Relaxed structures: MgNi2Al

A uniaxial stress strained MgNi2Al along [110]. Positive strain is tensile. The atoms and the rest of the lattice relaxed, so that the only stress is the imposed one.

MgNi2Al (P4/mmm), relaxed in r2SCAN (our DFT code):
{"group": "P4/mmm", "cell": {"a": 2.883, "c": 6.127}, "sites": [["Al", "1b", 0, 0, 0.5], ["Mg", "1a", 0, 0, 0], ["Ni", "2h", 0.5, 0.5, 0.2767]]}

MgNi2Al (P4/mmm), relaxed in AM05 (VASP):
{"group": "P4/mmm", "cell": {"a": 2.882, "c": 6.128}, "sites": [["Al", "1b", 0, 0, 0.5], ["Mg", "1a", 0, 0, 0], ["Ni", "2h", 0.5, 0.5, 0.2774]]}

MgNi2Al (P4/mmm), relaxed in mBEEF (VASP):
{"group": "P4/mmm", "cell": {"a": 2.877, "c": 6.072}, "sites": [["Al", "1b", 0, 0, 0.5], ["Mg", "1a", 0, 0, 0], ["Ni", "2h", 0.5, 0.5, 0.2754]]}

MgNi2Al (P4/mmm), relaxed in r2SCAN+rVV10 (our DFT code):
{"group": "P4/mmm", "cell": {"a": 2.876, "c": 6.105}, "sites": [["Al", "1b", 0, 0, 0.5], ["Mg", "1a", 0, 0, 0], ["Ni", "2h", 0.5, 0.5, 0.2761]]}

MgNi2Al (P4/mmm), relaxed in HSE12s (our DFT code):
{"group": "P4/mmm", "cell": {"a": 2.869, "c": 6.158}, "sites": [["Al", "1b", 0, 0, 0.5], ["Mg", "1a", 0, 0, 0], ["Ni", "2h", 0.5, 0.5, 0.2778]]}

MgNi2Al (P4/mmm), relaxed in LDA (CP2K):
{"group": "P4/mmm", "cell": {"a": 2.818, "c": 6.197}, "sites": [["Al", "1b", 0, 0, 0.5], ["Mg", "1a", 0, 0, 0], ["Ni", "2h", 0.5, 0.5, 0.2817]]}

MgNi2Al (P4/mmm), +0.75% uniaxial strain along [110], relaxed in r2SCAN (our DFT code):
{"group": "Cmmm", "cell": {"a": 4.084, "b": 4.107, "c": 6.088}, "sites": [["Al", "2d", 0, 0, 0.5], ["Mg", "2a", 0, 0, 0], ["Ni", "4l", 0, 0.5, 0.2766]]}

MgNi2Al (P4/mmm), +0.75% uniaxial strain along [110], relaxed in PBEsol (our DFT code):
{"group": "Cmmm", "cell": {"a": 4.079, "b": 4.102, "c": 6.088}, "sites": [["Al", "2d", 0, 0, 0.5], ["Mg", "2a", 0, 0, 0], ["Ni", "4l", 0, 0.5, 0.2772]]}

MgNi2Al (P4/mmm), +0.75% uniaxial strain along [110], relaxed in AM05 (VASP):
{"group": "Cmmm", "cell": {"a": 4.083, "b": 4.106, "c": 6.088}, "sites": [["Al", "2d", 0, 0, 0.5], ["Mg", "2a", 0, 0, 0], ["Ni", "4l", 0, 0.5, 0.2773]]}

MgNi2Al (P4/mmm), +0.75% uniaxial strain along [110], relaxed in mBEEF (VASP):
{"group": "Cmmm", "cell": {"a": 4.068, "b": 4.1, "c": 6.049}, "sites": [["Al", "2d", 0, 0, 0.5], ["Mg", "2a", 0, 0, 0], ["Ni", "4l", 0, 0.5, 0.2754]]}

MgNi2Al (P4/mmm), +0.75% uniaxial strain along [110], relaxed in r2SCAN+rVV10 (our DFT code):
{"group": "Cmmm", "cell": {"a": 4.073, "b": 4.098, "c": 6.068}, "sites": [["Al", "2d", 0, 0, 0.5], ["Mg", "2a", 0, 0, 0], ["Ni", "4l", 0, 0.5, 0.276]]}

MgNi2Al (P4/mmm), +0.75% uniaxial strain along [110], relaxed in HSE12s (our DFT code):
{"group": "Cmmm", "cell": {"a": 4.052, "b": 4.088, "c": 6.144}, "sites": [["Al", "2d", 0, 0, 0.5], ["Mg", "2a", 0, 0, 0], ["Ni", "4l", 0, 0.5, 0.278]]}

MgNi2Al (P4/mmm), +0.75% uniaxial strain along [110], relaxed in HSE06 (VASP):
{"group": "Cmmm", "cell": {"a": 4.038, "b": 4.072, "c": 6.23}, "sites": [["Al", "2d", 0, 0, 0.5], ["Mg", "2a", 0, 0, 0], ["Ni", "4l", 0, 0.5, 0.2786]]}

MgNi2Al (P4/mmm), +0.75% uniaxial strain along [110], relaxed in LDA (CP2K):
{"group": "Cmmm", "cell": {"a": 3.995, "b": 4.015, "c": 6.147}, "sites": [["Al", "2d", 0, 0, 0.5], ["Mg", "2a", 0, 0, 0], ["Ni", "4l", 0, 0.5, 0.2815]]}

MgNi2Al (P4/mmm), +1.5% uniaxial strain along [110], relaxed in r2SCAN (our DFT code):
{"group": "Cmmm", "cell": {"a": 4.087, "b": 4.138, "c": 6.059}, "sites": [["Al", "2d", 0, 0, 0.5], ["Mg", "2a", 0, 0, 0], ["Ni", "4l", 0, 0.5, 0.2766]]}

MgNi2Al (P4/mmm), +1.5% uniaxial strain along [110], relaxed in PBEsol (our DFT code):
{"group": "Cmmm", "cell": {"a": 4.084, "b": 4.132, "c": 6.055}, "sites": [["Al", "2d", 0, 0, 0.5], ["Mg", "2a", 0, 0, 0], ["Ni", "4l", 0, 0.5, 0.2772]]}

MgNi2Al (P4/mmm), +1.5% uniaxial strain along [110], relaxed in AM05 (VASP):
{"group": "Cmmm", "cell": {"a": 4.088, "b": 4.137, "c": 6.055}, "sites": [["Al", "2d", 0, 0, 0.5], ["Mg", "2a", 0, 0, 0], ["Ni", "4l", 0, 0.5, 0.2773]]}

MgNi2Al (P4/mmm), +1.5% uniaxial strain along [110], relaxed in mBEEF (VASP):
{"group": "Cmmm", "cell": {"a": 4.067, "b": 4.13, "c": 6.029}, "sites": [["Al", "2d", 0, 0, 0.5], ["Mg", "2a", 0, 0, 0], ["Ni", "4l", 0, 0.5, 0.2755]]}

MgNi2Al (P4/mmm), +1.5% uniaxial strain along [110], relaxed in r2SCAN+rVV10 (our DFT code):
{"group": "Cmmm", "cell": {"a": 4.077, "b": 4.128, "c": 6.039}, "sites": [["Al", "2d", 0, 0, 0.5], ["Mg", "2a", 0, 0, 0], ["Ni", "4l", 0, 0.5, 0.276]]}

MgNi2Al (P4/mmm), +1.5% uniaxial strain along [110], relaxed in HSE12s (our DFT code):
{"group": "Cmmm", "cell": {"a": 4.048, "b": 4.118, "c": 6.129}, "sites": [["Al", "2d", 0, 0, 0.5], ["Mg", "2a", 0, 0, 0], ["Ni", "4l", 0, 0.5, 0.2783]]}

MgNi2Al (P4/mmm), +1.5% uniaxial strain along [110], relaxed in HSE06 (VASP):
{"group": "Cmmm", "cell": {"a": 4.055, "b": 4.102, "c": 6.169}, "sites": [["Al", "2d", 0, 0, 0.5], ["Mg", "2a", 0, 0, 0], ["Ni", "4l", 0, 0.5, 0.2781]]}

MgNi2Al (P4/mmm), +1.5% uniaxial strain along [110], relaxed in LDA (CP2K):
{"group": "Cmmm", "cell": {"a": 4.004, "b": 4.045, "c": 6.101}, "sites": [["Al", "2d", 0, 0, 0.5], ["Mg", "2a", 0, 0, 0], ["Ni", "4l", 0, 0.5, 0.2814]]}

MgNi2Al (P4/mmm), +2.25% uniaxial strain along [110], relaxed in r2SCAN (our DFT code):
{"group": "Cmmm", "cell": {"a": 4.09, "b": 4.168, "c": 6.031}, "sites": [["Al", "2d", 0, 0, 0.5], ["Mg", "2a", 0, 0, 0], ["Ni", "4l", 0, 0.5, 0.2767]]}

MgNi2Al (P4/mmm), +2.25% uniaxial strain along [110], relaxed in PBEsol (our DFT code):
{"group": "Cmmm", "cell": {"a": 4.088, "b": 4.163, "c": 6.025}, "sites": [["Al", "2d", 0, 0, 0.5], ["Mg", "2a", 0, 0, 0], ["Ni", "4l", 0, 0.5, 0.2772]]}

MgNi2Al (P4/mmm), +2.25% uniaxial strain along [110], relaxed in AM05 (VASP):
{"group": "Cmmm", "cell": {"a": 4.093, "b": 4.167, "c": 6.024}, "sites": [["Al", "2d", 0, 0, 0.5], ["Mg", "2a", 0, 0, 0], ["Ni", "4l", 0, 0.5, 0.2773]]}

MgNi2Al (P4/mmm), +2.25% uniaxial strain along [110], relaxed in mBEEF (VASP):
{"group": "Cmmm", "cell": {"a": 4.067, "b": 4.161, "c": 6.009}, "sites": [["Al", "2d", 0, 0, 0.5], ["Mg", "2a", 0, 0, 0], ["Ni", "4l", 0, 0.5, 0.2755]]}

MgNi2Al (P4/mmm), +2.25% uniaxial strain along [110], relaxed in r2SCAN+rVV10 (our DFT code):
{"group": "Cmmm", "cell": {"a": 4.08, "b": 4.159, "c": 6.011}, "sites": [["Al", "2d", 0, 0, 0.5], ["Mg", "2a", 0, 0, 0], ["Ni", "4l", 0, 0.5, 0.276]]}

MgNi2Al (P4/mmm), +2.25% uniaxial strain along [110], relaxed in HSE12s (our DFT code):
{"group": "Cmmm", "cell": {"a": 4.066, "b": 4.149, "c": 6.067}, "sites": [["Al", "2d", 0, 0, 0.5], ["Mg", "2a", 0, 0, 0], ["Ni", "4l", 0, 0.5, 0.2782]]}

MgNi2Al (P4/mmm), +2.25% uniaxial strain along [110], other dimensions held, relaxed in r2SCAN (our DFT code):
{"group": "Cmmm", "cell": {"a": 4.077, "b": 4.168, "c": 6.128}, "sites": [["Al", "2d", 0, 0, 0.5], ["Mg", "2a", 0, 0, 0], ["Ni", "4l", 0, 0.5, 0.2781]]}

MgNi2Al (P4/mmm), +2.25% uniaxial strain along [110], other dimensions held, relaxed in PBEsol (our DFT code):
{"group": "Cmmm", "cell": {"a": 4.071, "b": 4.163, "c": 6.131}, "sites": [["Al", "2d", 0, 0, 0.5], ["Mg", "2a", 0, 0, 0], ["Ni", "4l", 0, 0.5, 0.2787]]}

MgNi2Al (P4/mmm), +2.25% uniaxial strain along [110], other dimensions held, relaxed in AM05 (VASP):
{"group": "Cmmm", "cell": {"a": 4.076, "b": 4.167, "c": 6.129}, "sites": [["Al", "2d", 0, 0, 0.5], ["Mg", "2a", 0, 0, 0], ["Ni", "4l", 0, 0.5, 0.2787]]}

MgNi2Al (P4/mmm), +2.25% uniaxial strain along [110], other dimensions held, relaxed in mBEEF (VASP):
{"group": "Cmmm", "cell": {"a": 4.069, "b": 4.161, "c": 6.073}, "sites": [["Al", "2d", 0, 0, 0.5], ["Mg", "2a", 0, 0, 0], ["Ni", "4l", 0, 0.5, 0.2763]]}

MgNi2Al (P4/mmm), +2.25% uniaxial strain along [110], other dimensions held, relaxed in r2SCAN+rVV10 (our DFT code):
{"group": "Cmmm", "cell": {"a": 4.067, "b": 4.159, "c": 6.105}, "sites": [["Al", "2d", 0, 0, 0.5], ["Mg", "2a", 0, 0, 0], ["Ni", "4l", 0, 0.5, 0.2774]]}

MgNi2Al (P4/mmm), +2.25% uniaxial strain along [110], other dimensions held, relaxed in HSE12s (our DFT code):
{"group": "Cmmm", "cell": {"a": 4.057, "b": 4.149, "c": 6.159}, "sites": [["Al", "2d", 0, 0, 0.5], ["Mg", "2a", 0, 0, 0], ["Ni", "4l", 0, 0.5, 0.2793]]}

MgNi2Al (P4/mmm), +2.25% uniaxial strain along [110], other dimensions held, relaxed in HSE06 (VASP):
{"group": "Cmmm", "cell": {"a": 4.041, "b": 4.132, "c": 6.246}, "sites": [["Al", "2d", 0, 0, 0.5], ["Mg", "2a", 0, 0, 0], ["Ni", "4l", 0, 0.5, 0.2798]]}

MgNi2Al (P4/mmm), +2.25% uniaxial strain along [110], other dimensions held, relaxed in LDA (CP2K):
{"group": "Cmmm", "cell": {"a": 3.985, "b": 4.075, "c": 6.197}, "sites": [["Al", "2d", 0, 0, 0.5], ["Mg", "2a", 0, 0, 0], ["Ni", "4l", 0, 0.5, 0.2832]]}
